Relaxed structures: HfTe2

Sheets with different numbers of (0001) layers were taken from layered HfTe2, stacked as in the bulk. Each sheet stands free in vacuum, and its atoms and in-plane lattice relaxed.

A sheet of HfTe2 (P-3m1), 3 layers, relaxed in PBE+D3(BJ) (VASP):
9
Lattice="3.8864 0 0 -1.9432 3.3657 0 0 0 29.7113" pbc="T T F"
Te 1.943 1.122 6.446
Hf 0 0 8.25
Te 0 2.244 10.041
Te 1.943 1.122 13.064
Hf 0 0 14.856
Te 0 2.244 16.647
Te 1.943 1.122 19.671
Hf 0 0 21.461
Te 0 2.244 23.265
